Relaxed structures: WMoAl10

Hydrostatic pressure was applied to WMoAl10. The atoms and the lattice relaxed at each pressure.

WMoAl10 (P312), at 4 GPa, relaxed in r2SCAN (VASP):
{"group": "P312", "cell": {"a": 4.819, "c": 8.757}, "sites": [["Al", "1a", 0, 0, 0], ["Al", "1b", 0, 0, 0.5], ["Al", "1d", "1/3", "2/3", 0.5], ["Al", "1e", "2/3", "1/3", 0], ["Al", "6l", 0.3366, 0.0003, 0.2497], ["Mo", "1c", "1/3", "2/3", 0], ["W", "1f", "2/3", "1/3", 0.5]]}

WMoAl10 (P312), at 4 GPa, relaxed in LDA (VASP):
{"group": "P312", "cell": {"a": 4.8, "c": 8.703}, "sites": [["Al", "1a", 0, 0, 0], ["Al", "1b", 0, 0, 0.5], ["Al", "1d", "1/3", "2/3", 0.5], ["Al", "1e", "2/3", "1/3", 0], ["Al", "6l", 0.3376, 0.0001, 0.2496], ["Mo", "1c", "1/3", "2/3", 0], ["W", "1f", "2/3", "1/3", 0.5]]}

WMoAl10 (P312), at 8 GPa, relaxed in r2SCAN (VASP):
{"group": "P312", "cell": {"a": 4.777, "c": 8.691}, "sites": [["Al", "1a", 0, 0, 0], ["Al", "1b", 0, 0, 0.5], ["Al", "1d", "1/3", "2/3", 0.5], ["Al", "1e", "2/3", "1/3", 0], ["Al", "6l", 0.3359, 0.0002, 0.2497], ["Mo", "1c", "1/3", "2/3", 0], ["W", "1f", "2/3", "1/3", 0.5]]}

WMoAl10 (P312), at 8 GPa, relaxed in LDA (VASP):
{"group": "P312", "cell": {"a": 4.758, "c": 8.637}, "sites": [["Al", "1a", 0, 0, 0], ["Al", "1b", 0, 0, 0.5], ["Al", "1d", "1/3", "2/3", 0.5], ["Al", "1e", "2/3", "1/3", 0], ["Al", "6l", 0.3368, 0.0001, 0.2495], ["Mo", "1c", "1/3", "2/3", 0], ["W", "1f", "2/3", "1/3", 0.5]]}

WMoAl10 (P312), at 12 GPa, relaxed in r2SCAN (VASP):
{"group": "P312", "cell": {"a": 4.74, "c": 8.63}, "sites": [["Al", "1a", 0, 0, 0], ["Al", "1b", 0, 0, 0.5], ["Al", "1d", "1/3", "2/3", 0.5], ["Al", "1e", "2/3", "1/3", 0], ["Al", "6l", 0.3353, 0.0001, 0.2497], ["Mo", "1c", "1/3", "2/3", 0], ["W", "1f", "2/3", "1/3", 0.5]]}

WMoAl10 (P312), at 12 GPa, relaxed in LDA (VASP):
{"group": "P312", "cell": {"a": 4.72, "c": 8.578}, "sites": [["Al", "1a", 0, 0, 0], ["Al", "1b", 0, 0, 0.5], ["Al", "1d", "1/3", "2/3", 0.5], ["Al", "1e", "2/3", "1/3", 0], ["Al", "6l", 0, 0.3361, 0.2495], ["Mo", "1c", "1/3", "2/3", 0], ["W", "1f", "2/3", "1/3", 0.5]]}

WMoAl10 (P312), at 12 GPa, relaxed in PBE (CP2K):
{"group": "P312", "cell": {"a": 4.764, "c": 8.661}, "sites": [["Al", "1a", 0, 0, 0], ["Al", "1b", 0, 0, 0.5], ["Al", "1d", "1/3", "2/3", 0.5], ["Al", "1e", "2/3", "1/3", 0], ["Al", "6l", 0.3356, 0.0001, 0.2496], ["Mo", "1c", "1/3", "2/3", 0], ["W", "1f", "2/3", "1/3", 0.5]]}

WMoAl10 (P312), at 16 GPa, relaxed in r2SCAN (VASP):
{"group": "P312", "cell": {"a": 4.706, "c": 8.575}, "sites": [["Al", "1a", 0, 0, 0], ["Al", "1b", 0, 0, 0.5], ["Al", "1d", "1/3", "2/3", 0.5], ["Al", "1e", "2/3", "1/3", 0], ["Al", "6l", 0.3348, 0.0001, 0.2496], ["Mo", "1c", "1/3", "2/3", 0], ["W", "1f", "2/3", "1/3", 0.5]]}

WMoAl10 (P312), at 16 GPa, relaxed in LDA (VASP):
{"group": "P312", "cell": {"a": 4.685, "c": 8.524}, "sites": [["Al", "1a", 0, 0, 0], ["Al", "1b", 0, 0, 0.5], ["Al", "1d", "1/3", "2/3", 0.5], ["Al", "1e", "2/3", "1/3", 0], ["Al", "6l", 0.0001, 0.3356, 0.2495], ["Mo", "1c", "1/3", "2/3", 0], ["W", "1f", "2/3", "1/3", 0.5]]}
